Computed properties of Ga4BAs2Sb3 (R3m)

Ga4BAs2Sb3 was modelled from Ga4AlAs2Sb3 (R3m; itself made from GaSb by substitution) by replacing Al by B.

How was it computed?
Structure relaxed by PBE in the program VASP. Relaxed separately: the machine-learned potential PET-MAD-S 1.6.

Computing times, on virtual CPUs of a shared server
Method | k-points | One run
PBE (VASP) | 8×8×8 | 2.2 min on 4 CPUs
PET-MAD-S 1.6 | n/a | under 1 s on 1 CPU
One run is the wall time to compute the 10-atom cell from scratch, at fixed geometry with those k-points, plus any analysis of its bands, orbitals and charges, which differs between methods.

The density of states is a broadened average over interpolated bands, and can be 20% or more from the value at the Fermi level itself. The orbitals' densities at the program's own Fermi level add up to more than the PBE density of states. Two such values in three are over 10% too low, and some by half.

What does the calculation predict?
Formation energy (eV/atom): PBE gives −0.043, PET-MAD-S 1.6 gives −0.135
Volume per atom (Å³): PBE gives 25.14, PET-MAD-S 1.6 gives 24.19
Bulk modulus (GPa): PET-MAD-S 1.6 gives 62
Density of states at E_F (states/eV per atom): PBE gives 0.03

It has no band gap in PBE, and the states at the Fermi level are mainly Sb p and Ga p.

What is known of its stability?
At 0 K, PET-MAD-S 1.6 finds no imaginary vibration in a supercell of 40 atoms.

Where are the atoms?
The crystal is trigonal (R3m). Its primitive cell in POSCAR format:
Ga4BAs2Sb3
1.0
-4.1322 0 0
-2.0661 -3.5786 0
-2.0661 1.1929 17.0027
B Ga As Sb
1 4 2 3
Direct
0.7922 0.6039 0.8117
0.0112 0.9944 0.9832
0.5911 0.2044 0.6133
0.4035 0.7982 0.3947
0.1991 0.4004 0.2013
0.71 0.645 0.9349
0.1019 0.4491 0.3472
0.4864 0.2568 0.7705
0.2983 0.8508 0.5525
0.9062 0.0469 0.1407